Magnetic moments of ErNiSn (Pnma)

The starting structure is Materials Project mp-622620.

VASP relaxed the atoms and the lattice in PBE, with PBE PAW potentials (Ni_pv, Sn_d, Er_3), a 520 eV cutoff, Gaussian smearing of 0.1 eV and 4×6×4 k-points along the computed cell's own vectors. The spins are collinear and spin–orbit coupling is left out, so no moment has an orbital part. An atom's moment is the part within a sphere round it, so the atoms' moments needn't add up to the cell's.

Computing times, on virtual CPUs of a shared Intel Xeon server
Method | k-points | Work | Runs | Total CPU time
PBE (VASP) | 4×6×4 | 1 cell of 12 atoms, relaxed | 7 | 9.9 h
A total includes any relaxation, mostly from another method's geometry, and further runs for band edges, spin states, other properties or references, whose cells and meshes can differ.

The 4f electrons of Er are frozen in the core, as in Er³⁺, so no computed moment includes theirs. By Hund's rules the free ion has 9 μB, from spin and orbit together, and a crystal's field can lower that. The PBE formation energy is against the pure elements, each relaxed by the same method, and has no fitted corrections. In a test on known compounds, such values lay typically 0.05 eV per atom from measured enthalpies, and over 0.18 in one case of ten. It doesn't show whether the crystal is stable against other compounds.

Net spin moment of the 12-atom cell, without the 4f electrons of Er: PBE gives 0.00 μB
Formation energy: PBE gives −0.670 eV/atom
Volume: PBE gives 19.98 Å³ per atom

In PBE the state given has no atom with a moment of 0.1 μB or more, and no gap or one of under 0.1 eV. Its spins started with sizes of 1.5 μB on Ni. The crystal was first relaxed from a start with parallel spins, and two other patterns of signs were then tried at that geometry. Both ended with much the same moments as the first. An order that wasn't tried may lie lower. The relaxation kept the symmetry of the atoms and their starting spins. Any distortions of under 0.02 Å were then averaged out.

The crystal is orthorhombic, Pnma (No. 62), with a = 7.060 Å, b = 4.435 Å, c = 7.656 Å. These and the sites are of the conventional cell, and the computed one has 12 atoms.

Element | Site | Position | Spin moment in PBE, without the 4f electrons of Er (μB)
Ni | 4c | 0.2939, 1/4, 0.0876 | 0.00
Sn | 4c | 0.1861, 1/4, 0.4148 | 0.00
Er | 4c | 0.0136, 1/4, 0.8010 | 0.00

The measured lattice constant b is 4.425 Å (quoted by Beirne, 2002; one of 2 reports), while PBE gives 4.435 Å. The measured lattice constant a is 7.016 Å (quoted by Beirne, 2002; one of 2 reports), while PBE gives 7.060 Å. The measured lattice constant c is 7.629 Å (quoted by Beirne, 2002; one of 2 reports), while PBE gives 7.656 Å.